Relaxed structures: FeCo6Ni5

Films of FeCo6Ni5 with (001) faces were cut to different thicknesses. Each has the bulk's composition, and bare surfaces. Indices refer to the conventional cell of the ordered crystal (Immm). On the tetragonal axes of the simpler crystal in which Fe and Ni aren't told apart, (001) is of the type {110}. The in-plane lattice was held at the bulk's, and all atoms relaxed.

FeCo6Ni5 (Immm), spin-polarized, relaxed in r2SCAN:
{"group": "Immm", "cell": {"a": 3.4, "b": 7.228, "c": 10.505}, "sites": [["Co", "4h", 0, 0.2466, 0.5], ["Co", "8l", 0, 0.2513, 0.1675], ["Fe", "2a", 0, 0, 0], ["Ni", "2d", 0, 0.5, 0], ["Ni", "4i", 0, 0, 0.3327], ["Ni", "4j", 0, 0.5, 0.3297]]}

The (001) surface of FeCo6Ni5 (Immm), 5.2 Å film, spin-polarized, relaxed in PBEsol:
12
Lattice="3.4508 0 0 0 7.04 0 0 0 16.4815" pbc="T T F"
Ni 0 0 6.571
Co 1.725 1.771 6.555
Ni 0 3.52 6.568
Co 1.725 5.269 6.555
Ni 1.725 0 8.241
Co 0 1.739 8.241
Fe 1.725 3.52 8.241
Co 0 5.301 8.241
Ni 0 0 9.91
Co 1.725 1.771 9.927
Ni 0 3.52 9.913
Co 1.725 5.269 9.927

The (001) surface of FeCo6Ni5 (Immm), 5.2 Å film, spin-polarized, relaxed in r2SCAN:
12
Lattice="3.3996 0 0 0 7.2282 0 0 0 16.4815" pbc="T T F"
Ni 0 0 6.537
Co 1.7 1.798 6.504
Ni 0 3.614 6.525
Co 1.7 5.43 6.504
Ni 1.7 0 8.241
Co 0 1.783 8.241
Fe 1.7 3.614 8.241
Co 0 5.445 8.241
Ni 0 0 9.945
Co 1.7 1.798 9.978
Ni 0 3.614 9.957
Co 1.7 5.43 9.978

The (001) surface of FeCo6Ni5 (Immm), 10.3 Å film, spin-polarized, relaxed in PBEsol:
24
Lattice="3.4508 0 0 0 7.04 0 0 0 21.6514" pbc="T T F"
Ni 0 0 6.573
Co 1.725 1.772 6.569
Ni 0 3.52 6.561
Co 1.725 5.268 6.569
Ni 1.725 0 8.243
Co 0 1.747 8.206
Fe 1.725 3.52 8.228
Co 0 5.293 8.206
Ni 0 0 9.965
Co 1.725 1.756 9.983
Ni 0 3.52 9.98
Co 1.725 5.284 9.983
Ni 1.725 0 11.671
Co 0 1.764 11.669
Ni 1.725 3.52 11.686
Co 0 5.276 11.669
Fe 0 0 13.423
Co 1.725 1.773 13.445
Ni 0 3.52 13.409
Co 1.725 5.267 13.445
Ni 1.725 0 15.09
Co 0 1.748 15.083
Ni 1.725 3.52 15.078
Co 0 5.292 15.083

The (001) surface of FeCo6Ni5 (Immm), 10.3 Å film, spin-polarized, relaxed in r2SCAN:
24
Lattice="3.3996 0 0 0 7.2282 0 0 0 21.6514" pbc="T T F"
Ni 0 0 6.496
Co 1.7 1.809 6.474
Ni 0 3.614 6.475
Co 1.7 5.419 6.474
Ni 1.7 0 8.208
Co 0 1.779 8.19
Fe 1.7 3.614 8.177
Co 0 5.449 8.19
Ni 0 0 9.962
Co 1.7 1.793 9.961
Ni 0 3.614 9.979
Co 1.7 5.435 9.961
Ni 1.7 0 11.672
Co 0 1.821 11.69
Ni 1.7 3.614 11.69
Co 0 5.407 11.69
Ni 0 3.614 13.443
Fe 0 0 13.475
Co 1.7 1.835 13.461
Co 1.7 5.393 13.461
Ni 1.7 0 15.177
Co 0 1.805 15.178
Ni 1.7 3.614 15.155
Co 0 5.423 15.178

The (001) surface of FeCo6Ni5 (Immm), 15.5 Å film, spin-polarized, relaxed in PBEsol:
36
Lattice="3.4508 0 0 0 7.04 0 0 0 26.8213" pbc="T T F"
Ni 0 0 6.579
Co 1.725 1.771 6.574
Ni 0 3.52 6.566
Co 1.725 5.269 6.574
Ni 1.725 0 8.249
Co 0 1.746 8.215
Fe 1.725 3.52 8.234
Co 0 5.294 8.215
Ni 0 0 9.968
Co 1.725 1.758 9.978
Ni 0 3.52 9.983
Co 1.725 5.282 9.978
Ni 1.725 0 11.672
Co 0 1.762 11.68
Ni 1.725 3.52 11.694
Co 0 5.278 11.68
Fe 0 0 13.411
Co 1.725 1.762 13.411
Ni 0 3.52 13.411
Co 1.725 5.278 13.411
Ni 1.725 0 15.149
Co 0 1.762 15.141
Ni 1.725 3.52 15.127
Co 0 5.278 15.141
Co 1.725 1.758 16.843
Ni 0 3.52 16.838
Co 1.725 5.282 16.843
Ni 0 0 16.853
Ni 1.725 0 18.572
Co 0 1.746 18.606
Fe 1.725 3.52 18.588
Co 0 5.294 18.606
Ni 0 0 20.242
Co 1.725 1.771 20.247
Co 1.725 5.269 20.247
Ni 0 3.52 20.255

The (001) surface of FeCo6Ni5 (Immm), 15.5 Å film, spin-polarized, relaxed in r2SCAN:
36
Lattice="3.3996 0 0 0 7.2282 0 0 0 26.8213" pbc="T T F"
Co 1.7 1.808 6.437
Ni 0 3.614 6.439
Co 1.7 5.42 6.437
Ni 0 0 6.459
Fe 1.7 3.614 8.142
Ni 1.7 0 8.169
Co 0 1.78 8.152
Co 0 5.448 8.152
Ni 0 0 9.921
Co 1.7 1.795 9.92
Ni 0 3.614 9.941
Co 1.7 5.433 9.92
Ni 1.7 0 11.623
Co 0 1.818 11.652
Ni 1.7 3.614 11.652
Co 0 5.41 11.652
Fe 0 0 13.411
Co 1.7 1.832 13.411
Ni 0 3.614 13.411
Co 1.7 5.396 13.411
Ni 1.7 0 15.198
Co 0 1.818 15.17
Ni 1.7 3.614 15.169
Co 0 5.41 15.17
Ni 0 0 16.901
Co 1.7 1.795 16.901
Ni 0 3.614 16.88
Co 1.7 5.433 16.901
Ni 1.7 0 18.653
Co 0 1.78 18.67
Fe 1.7 3.614 18.68
Co 0 5.448 18.67
Ni 0 0 20.362
Co 1.7 1.808 20.384
Ni 0 3.614 20.382
Co 1.7 5.42 20.384
